Relaxed structures: GaPO4

Films of GaPO4 with (110) faces were cut to different thicknesses. Each has the bulk's composition, and bare surfaces. The in-plane lattice was held at the bulk's, and all atoms relaxed.

GaPO4 (C2221), relaxed in PBEsol:
{"group": "C222_1", "cell": {"a": 7.004, "b": 7.03, "c": 6.954}, "sites": [["Ga", "4a", 0.1876, 0, 0.5], ["O", "8c", 0.0288, 0.1958, 0.567], ["O", "8c", 0.1768, 0.4428, 0.7838], ["P", "4b", 0, 0.3161, 0.75]]}

The (110) surface of GaPO4 (C2221), 5.0 Å film, relaxed in PBEsol:
12
Lattice="6.954 0 0 0 4.9614 0 0 0 16.3042" pbc="T T F"
O 3.024 0.895 6.923
O 0.418 1.112 6.947
O 1.958 3.134 7.062
O 5.114 3.559 7.295
P 1.779 1.655 7.461
Ga 3.355 4.191 7.55
Ga 6.831 0.789 8.754
P 5.256 3.325 8.843
O 1.637 1.421 9.009
O 5.435 1.846 9.242
O 3.895 3.868 9.357
O 6.501 4.085 9.381

The (110) surface of GaPO4 (C2221), 9.9 Å film, relaxed in PBEsol:
24
Lattice="6.954 0 0 0 4.9614 0 0 0 21.2656" pbc="T T F"
O 2.875 0.842 7.081
O 1.915 3.114 7.409
O 0.287 1.173 7.525
O 4.991 3.503 7.612
P 1.717 1.627 7.782
Ga 3.294 4.205 7.805
P 5.308 3.334 9.128
O 1.87 1.364 9.326
O 6.577 4.079 9.542
Ga 0.045 0.903 9.562
O 5.424 1.877 9.587
O 3.943 3.961 9.708
O 0.466 1.037 11.558
O 3.1 0.919 11.724
O 1.947 3.122 11.679
Ga 3.522 4.096 11.704
O 5.347 3.634 11.939
P 1.831 1.664 12.138
Ga 6.771 0.793 13.46
P 5.194 3.372 13.484
O 1.514 1.496 13.653
O 3.764 3.825 13.741
O 5.392 1.884 13.856
O 6.352 4.157 14.185
